Relaxed structures: YSc3In2N6

Biaxial strain was applied to YSc3In2N6 in the (001) plane. Positive strain is tensile. Indices refer to the conventional cell of the ordered crystal (Amm2). The atoms and the rest of the lattice relaxed, so that the only stress is the imposed one.

YSc3In2N6 (Amm2), relaxed in rSCAN (VASP):
{"group": "Amm2", "cell": {"a": 4.638, "b": 4.639, "c": 13.843}, "sites": [["In", "2a", 0, 0, 0.331], ["In", "2b", 0.5, 0, 0.5013], ["N", "2a", 0, 0, 0.1667], ["N", "2a", 0, 0, 0.5048], ["N", "2a", 0, 0, 0.8275], ["N", "2b", 0.5, 0, 0.3304], ["N", "2b", 0.5, 0, 0.6728], ["N", "2b", 0.5, 0, 0.9988], ["Sc", "2a", 0, 0, 0.6684], ["Sc", "2b", 0.5, 0, 0.1694], ["Sc", "2b", 0.5, 0, 0.8305], ["Y", "2a", 0, 0, 0.9984]]}

YSc3In2N6 (Amm2), -1.2% biaxial strain in the (001) plane, relaxed in r2SCAN (VASP):
{"group": "Amm2", "cell": {"a": 4.589, "b": 4.589, "c": 14.002}, "sites": [["In", "2a", 0, 0, 0.3305], ["In", "2b", 0.5, 0, 0.5018], ["N", "2a", 0, 0, 0.1662], ["N", "2a", 0, 0, 0.5062], ["N", "2a", 0, 0, 0.8279], ["N", "2b", 0.5, 0, 0.3298], ["N", "2b", 0.5, 0, 0.6732], ["N", "2b", 0.5, 0, 0.9978], ["Sc", "2a", 0, 0, 0.6683], ["Sc", "2b", 0.5, 0, 0.1697], ["Sc", "2b", 0.5, 0, 0.8305], ["Y", "2a", 0, 0, 0.9982]]}

YSc3In2N6 (Amm2), -1.2% biaxial strain in the (001) plane, relaxed in PBEsol (Quantum ESPRESSO):
{"group": "Amm2", "cell": {"a": 4.556, "b": 4.556, "c": 13.906}, "sites": [["In", "2a", 0, 0, 0.6698], ["In", "2b", 0.5, 0, 0.4978], ["N", "2a", 0, 0, 0.1722], ["N", "2a", 0, 0, 0.4923], ["N", "2a", 0, 0, 0.8344], ["N", "2b", 0.5, 0, 0.0035], ["N", "2b", 0.5, 0, 0.3261], ["N", "2b", 0.5, 0, 0.6709], ["Sc", "2a", 0, 0, 0.3319], ["Sc", "2b", 0.5, 0, 0.1695], ["Sc", "2b", 0.5, 0, 0.8298], ["Y", "2a", 0, 0, 0.002]]}

YSc3In2N6 (Amm2), -1.2% biaxial strain in the (001) plane, relaxed in rSCAN (VASP):
{"group": "Amm2", "cell": {"a": 4.582, "b": 4.583, "c": 13.985}, "sites": [["In", "2a", 0, 0, 0.3303], ["In", "2b", 0.5, 0, 0.5016], ["N", "2a", 0, 0, 0.1662], ["N", "2a", 0, 0, 0.5064], ["N", "2a", 0, 0, 0.828], ["N", "2b", 0.5, 0, 0.3298], ["N", "2b", 0.5, 0, 0.6732], ["N", "2b", 0.5, 0, 0.9978], ["Sc", "2a", 0, 0, 0.6682], ["Sc", "2b", 0.5, 0, 0.1698], ["Sc", "2b", 0.5, 0, 0.8305], ["Y", "2a", 0, 0, 0.9982]]}

YSc3In2N6 (Amm2), -2.4% biaxial strain in the (001) plane, relaxed in r2SCAN (VASP):
{"group": "Amm2", "cell": {"a": 4.534, "b": 4.534, "c": 14.157}, "sites": [["In", "2a", 0, 0, 0.3297], ["In", "2b", 0.5, 0, 0.5022], ["N", "2a", 0, 0, 0.1658], ["N", "2a", 0, 0, 0.5084], ["N", "2a", 0, 0, 0.8284], ["N", "2b", 0.5, 0, 0.3289], ["N", "2b", 0.5, 0, 0.6736], ["N", "2b", 0.5, 0, 0.9956], ["Sc", "2a", 0, 0, 0.6682], ["Sc", "2b", 0.5, 0, 0.1705], ["Sc", "2b", 0.5, 0, 0.8306], ["Y", "2a", 0, 0, 0.9981]]}

YSc3In2N6 (Amm2), -2.4% biaxial strain in the (001) plane, relaxed in PBEsol (Quantum ESPRESSO):
{"group": "Amm2", "cell": {"a": 4.5, "b": 4.5, "c": 14.081}, "sites": [["In", "2a", 0, 0, 0.6705], ["In", "2b", 0.5, 0, 0.4967], ["N", "2a", 0, 0, 0.1717], ["N", "2a", 0, 0, 0.4896], ["N", "2a", 0, 0, 0.8347], ["N", "2b", 0.5, 0, 0.0083], ["N", "2b", 0.5, 0, 0.3261], ["N", "2b", 0.5, 0, 0.6724], ["Sc", "2a", 0, 0, 0.3316], ["Sc", "2b", 0.5, 0, 0.1688], ["Sc", "2b", 0.5, 0, 0.8277], ["Y", "2a", 0, 0, 0.0018]]}

YSc3In2N6 (Amm2), -2.4% biaxial strain in the (001) plane, relaxed in rSCAN (VASP):
{"group": "Amm2", "cell": {"a": 4.526, "b": 4.527, "c": 14.145}, "sites": [["In", "2a", 0, 0, 0.3295], ["In", "2b", 0.5, 0, 0.5022], ["N", "2a", 0, 0, 0.1659], ["N", "2a", 0, 0, 0.5087], ["N", "2a", 0, 0, 0.8284], ["N", "2b", 0.5, 0, 0.3288], ["N", "2b", 0.5, 0, 0.6736], ["N", "2b", 0.5, 0, 0.9953], ["Sc", "2a", 0, 0, 0.6681], ["Sc", "2b", 0.5, 0, 0.1707], ["Sc", "2b", 0.5, 0, 0.8307], ["Y", "2a", 0, 0, 0.9982]]}

YSc3In2N6 (Amm2), -3.6% biaxial strain in the (001) plane, relaxed in r2SCAN (VASP):
{"group": "Amm2", "cell": {"a": 4.478, "b": 4.478, "c": 14.392}, "sites": [["In", "2a", 0, 0, 0.3288], ["In", "2b", 0.5, 0, 0.5044], ["N", "2a", 0, 0, 0.1655], ["N", "2a", 0, 0, 0.5118], ["N", "2a", 0, 0, 0.8287], ["N", "2b", 0.5, 0, 0.3266], ["N", "2b", 0.5, 0, 0.6732], ["N", "2b", 0.5, 0, 0.9886], ["Sc", "2a", 0, 0, 0.6684], ["Sc", "2b", 0.5, 0, 0.1738], ["Sc", "2b", 0.5, 0, 0.8319], ["Y", "2a", 0, 0, 0.9985]]}

YSc3In2N6 (Amm2), -3.6% biaxial strain in the (001) plane, relaxed in PBEsol (Quantum ESPRESSO):
{"group": "Amm2", "cell": {"a": 4.445, "b": 4.445, "c": 14.339}, "sites": [["In", "2a", 0, 0, 0.6719], ["In", "2b", 0.5, 0, 0.4943], ["N", "2a", 0, 0, 0.1713], ["N", "2a", 0, 0, 0.4856], ["N", "2a", 0, 0, 0.835], ["N", "2b", 0.5, 0, 0.0146], ["N", "2b", 0.5, 0, 0.3263], ["N", "2b", 0.5, 0, 0.6747], ["Sc", "2a", 0, 0, 0.3315], ["Sc", "2b", 0.5, 0, 0.1682], ["Sc", "2b", 0.5, 0, 0.825], ["Y", "2a", 0, 0, 0.0018]]}

YSc3In2N6 (Amm2), -3.6% biaxial strain in the (001) plane, relaxed in rSCAN (VASP):
{"group": "Amm2", "cell": {"a": 4.471, "b": 4.472, "c": 14.387}, "sites": [["In", "2a", 0, 0, 0.3287], ["In", "2b", 0.5, 0, 0.5047], ["N", "2a", 0, 0, 0.1655], ["N", "2a", 0, 0, 0.5122], ["N", "2a", 0, 0, 0.8287], ["N", "2b", 0.5, 0, 0.3262], ["N", "2b", 0.5, 0, 0.6731], ["N", "2b", 0.5, 0, 0.988], ["Sc", "2a", 0, 0, 0.6683], ["Sc", "2b", 0.5, 0, 0.1741], ["Sc", "2b", 0.5, 0, 0.8319], ["Y", "2a", 0, 0, 0.9985]]}

YSc3In2N6 (Amm2), -3.6% biaxial strain in the (001) plane, other dimensions held, relaxed in r2SCAN (VASP):
{"group": "Amm2", "cell": {"a": 4.478, "b": 4.478, "c": 13.866}, "sites": [["In", "2a", 0, 0, 0.3304], ["In", "2b", 0.5, 0, 0.5021], ["N", "2a", 0, 0, 0.1657], ["N", "2a", 0, 0, 0.5073], ["N", "2a", 0, 0, 0.8282], ["N", "2b", 0.5, 0, 0.33], ["N", "2b", 0.5, 0, 0.6733], ["N", "2b", 0.5, 0, 0.9974], ["Sc", "2a", 0, 0, 0.6679], ["Sc", "2b", 0.5, 0, 0.1693], ["Sc", "2b", 0.5, 0, 0.8307], ["Y", "2a", 0, 0, 0.9977]]}

YSc3In2N6 (Amm2), -3.6% biaxial strain in the (001) plane, other dimensions held, relaxed in PBEsol (Quantum ESPRESSO):
{"group": "Amm2", "cell": {"a": 4.445, "b": 4.445, "c": 13.767}, "sites": [["In", "2a", 0, 0, 0.6697], ["In", "2b", 0.5, 0, 0.4974], ["N", "2a", 0, 0, 0.1719], ["N", "2a", 0, 0, 0.4911], ["N", "2a", 0, 0, 0.8349], ["N", "2b", 0.5, 0, 0.0045], ["N", "2b", 0.5, 0, 0.3262], ["N", "2b", 0.5, 0, 0.6708], ["Sc", "2a", 0, 0, 0.3321], ["Sc", "2b", 0.5, 0, 0.1691], ["Sc", "2b", 0.5, 0, 0.83], ["Y", "2a", 0, 0, 0.0024]]}

YSc3In2N6 (Amm2), -3.6% biaxial strain in the (001) plane, other dimensions held, relaxed in rSCAN (VASP):
{"group": "Amm2", "cell": {"a": 4.471, "b": 4.472, "c": 13.843}, "sites": [["In", "2a", 0, 0, 0.3304], ["In", "2b", 0.5, 0, 0.502], ["N", "2a", 0, 0, 0.1657], ["N", "2a", 0, 0, 0.5073], ["N", "2a", 0, 0, 0.8282], ["N", "2b", 0.5, 0, 0.33], ["N", "2b", 0.5, 0, 0.6734], ["N", "2b", 0.5, 0, 0.9976], ["Sc", "2a", 0, 0, 0.6679], ["Sc", "2b", 0.5, 0, 0.1692], ["Sc", "2b", 0.5, 0, 0.8306], ["Y", "2a", 0, 0, 0.9977]]}
